Relaxed structures: SrCaAu2Ga2

Films of SrCaAu2Ga2 with (11-20) faces were cut to different thicknesses. Each has the bulk's composition, and bare surfaces. The in-plane lattice was held at the bulk's, and all atoms relaxed.

SrCaAu2Ga2 (P-3m1), relaxed in r2SCAN:
{"group": "P-3m1", "cell": {"a": 4.574, "c": 7.67}, "sites": [["Au", "2d", "1/3", "2/3", 0.2831], ["Ca", "1b", 0, 0, 0.5], ["Ga", "2d", "1/3", "2/3", 0.7162], ["Sr", "1a", 0, 0, 0]]}

SrCaAu2Ga2 (P-3m1), relaxed in PBEsol:
{"group": "P-3m1", "cell": {"a": 4.555, "c": 7.497}, "sites": [["Au", "2d", "1/3", "2/3", 0.2841], ["Ca", "1b", 0, 0, 0.5], ["Ga", "2d", "1/3", "2/3", 0.715], ["Sr", "1a", 0, 0, 0]]}

The (11-20) surface of SrCaAu2Ga2 (P-3m1), 4.6 Å film, relaxed in r2SCAN:
12
Lattice="7.6695 0 0 0 7.922 0 0 0 15.2765" pbc="T T F"
Ca 3.835 3.961 5.883
Ga 2.761 0.876 6.218
Ga 4.908 7.046 6.218
Au 5.275 1.62 6.975
Au 2.394 6.302 6.975
Sr 0 3.961 7.213
Sr 0 0 8.063
Au 2.394 2.341 8.302
Au 5.275 5.581 8.302
Ga 4.908 3.085 9.059
Ga 2.761 4.837 9.059
Ca 3.835 0 9.394

The (11-20) surface of SrCaAu2Ga2 (P-3m1), 4.6 Å film, relaxed in PBEsol:
12
Lattice="7.4974 0 0 0 7.8893 0 0 0 15.2765" pbc="T T F"
Ca 3.749 3.945 5.884
Ga 2.668 0.882 6.193
Ga 4.83 7.007 6.193
Au 5.15 1.6 6.988
Au 2.347 6.289 6.988
Sr 0 3.945 7.16
Sr 0 0 8.116
Au 2.347 2.345 8.288
Au 5.15 5.545 8.288
Ga 4.83 3.063 9.083
Ga 2.668 4.827 9.083
Ca 3.749 0 9.392

The (11-20) surface of SrCaAu2Ga2 (P-3m1), 6.8 Å film, relaxed in r2SCAN:
18
Lattice="7.6695 0 0 0 7.922 0 0 0 17.5529" pbc="T T F"
Ca 3.835 3.961 6.27
Ga 2.28 1.255 6.423
Ga 5.39 6.667 6.423
Au 5.413 1.292 6.717
Sr 0 3.961 6.687
Au 2.256 6.63 6.717
Sr 0 0 8.776
Ca 3.835 0 8.776
Au 2.237 2.552 8.776
Ga 5.291 2.822 8.776
Ga 2.378 5.1 8.776
Au 5.432 5.37 8.776
Au 5.413 1.292 10.836
Au 2.256 6.63 10.836
Sr 0 3.961 10.866
Ga 2.28 1.255 11.13
Ga 5.39 6.667 11.13
Ca 3.835 3.961 11.283

The (11-20) surface of SrCaAu2Ga2 (P-3m1), 6.8 Å film, relaxed in PBEsol:
18
Lattice="7.4974 0 0 0 7.8893 0 0 0 17.5529" pbc="T T F"
Ca 3.749 3.945 6.186
Ga 2.31 1.235 6.401
Ga 5.187 6.655 6.401
Au 5.228 1.312 6.674
Sr 0 3.945 6.749
Au 2.269 6.577 6.674
Sr 0 0 8.776
Ca 3.749 0 8.776
Au 2.224 2.551 8.776
Ga 5.108 2.803 8.776
Ga 2.39 5.086 8.776
Au 5.274 5.338 8.776
Sr 0 3.945 10.804
Au 5.228 1.312 10.879
Au 2.269 6.577 10.879
Ga 2.31 1.235 11.152
Ga 5.187 6.655 11.152
Ca 3.749 3.945 11.367

The (11-20) surface of SrCaAu2Ga2 (P-3m1), 9.1 Å film, relaxed in r2SCAN:
24
Lattice="7.6695 0 0 0 7.922 0 0 0 19.8294" pbc="T T F"
Sr 0 3.961 6.225
Ga 2.738 1.112 6.497
Ga 4.932 6.81 6.497
Au 5.301 1.455 6.861
Ca 3.835 3.961 6.917
Au 2.369 6.467 6.861
Sr 0 0 8.202
Au 1.722 2.537 8.728
Au 5.948 5.385 8.728
Ga 6.27 2.802 8.85
Ga 1.4 5.12 8.85
Ca 3.835 0 9.294
Ca 3.835 3.961 10.536
Ga 1.4 1.159 10.979
Ga 6.27 6.763 10.979
Au 5.948 1.424 11.102
Au 1.722 6.498 11.102
Sr 0 3.961 11.627
Ca 3.835 0 12.912
Au 2.369 2.506 12.968
Au 5.301 5.416 12.968
Ga 4.932 2.849 13.332
Ga 2.738 5.073 13.332
Sr 0 0 13.604

The (11-20) surface of SrCaAu2Ga2 (P-3m1), 9.1 Å film, relaxed in PBEsol:
24
Lattice="7.4974 0 0 0 7.8893 0 0 0 19.8294" pbc="T T F"
Sr 0 3.945 6.214
Ga 2.638 1.126 6.523
Ga 4.86 6.764 6.523
Au 5.189 1.45 6.858
Au 2.308 6.439 6.858
Ca 3.749 3.945 6.978
Sr 0 0 8.194
Au 1.634 2.535 8.725
Au 5.863 5.354 8.725
Ga 6.176 2.778 8.863
Ga 1.321 5.111 8.863
Ca 3.749 0 9.291
Ca 3.749 3.945 10.538
Ga 1.321 1.166 10.966
Ga 6.176 6.723 10.966
Au 5.863 1.409 11.104
Au 1.634 6.48 11.104
Sr 0 3.945 11.635
Ca 3.749 0 12.851
Au 2.308 2.494 12.971
Au 5.189 5.395 12.971
Ga 4.86 2.819 13.306
Ga 2.638 5.07 13.306
Sr 0 0 13.615
